Relaxed structures: Li3PS4

A uniaxial stress strained Li3PS4 along [110]. Positive strain is tensile. Indices refer to the conventional cell of the ordered crystal (I-42m). The atoms and the rest of the lattice relaxed, so that the only stress is the imposed one.

Li3PS4 (I-42m), -2% uniaxial strain along [110], relaxed in PBEsol:
{"group": "Fmm2", "cell": {"a": 7.687, "b": 7.85, "c": 10.104}, "sites": [["Li", "4a", 0, 0, 0.4979], ["Li", "8b", 0.25, 0.25, 0.2486], ["P", "4a", 0, 0, 0.0004], ["S", "8c", 0, 0.2138, 0.8834], ["S", "8d", 0.2172, 0, 0.1189]]}

Li3PS4 (I-42m), -1% uniaxial strain along [110], relaxed in PBEsol:
{"group": "Fmm2", "cell": {"a": 7.766, "b": 7.847, "c": 10.032}, "sites": [["Li", "4a", 0, 0, 0.499], ["Li", "8b", 0.25, 0.25, 0.2493], ["P", "4a", 0, 0, 0.0002], ["S", "8c", 0, 0.214, 0.8824], ["S", "8d", 0.2157, 0, 0.1187]]}

Li3PS4 (I-42m), +1% uniaxial strain along [110], relaxed in PBEsol:
{"group": "Fmm2", "cell": {"a": 7.843, "b": 7.922, "c": 9.882}, "sites": [["Li", "4a", 0, 0, 0.4991], ["Li", "8b", 0.25, 0.25, 0.2492], ["P", "4a", 0, 0, 0.0002], ["S", "8c", 0, 0.2128, 0.8814], ["S", "8d", 0.2144, 0, 0.1197]]}

Li3PS4 (I-42m), +2% uniaxial strain along [110], relaxed in PBEsol:
{"group": "Fmm2", "cell": {"a": 7.843, "b": 8.001, "c": 9.801}, "sites": [["Li", "4a", 0, 0, 0.4982], ["Li", "8b", 0.25, 0.25, 0.2484], ["P", "4a", 0, 0, 0.0003], ["S", "8c", 0, 0.2115, 0.8814], ["S", "8d", 0.2145, 0, 0.1209]]}

Li3PS4 (I-42m), +2% uniaxial strain along [110], other dimensions held, relaxed in PBEsol:
{"group": "Fmm2", "cell": {"a": 7.844, "b": 8.001, "c": 9.959}, "sites": [["Li", "4a", 0, 0, 0.4984], ["Li", "8b", 0.25, 0.25, 0.2485], ["P", "4a", 0, 0, 0.0003], ["S", "8c", 0, 0.2111, 0.8825], ["S", "8d", 0.2141, 0, 0.1197]]}
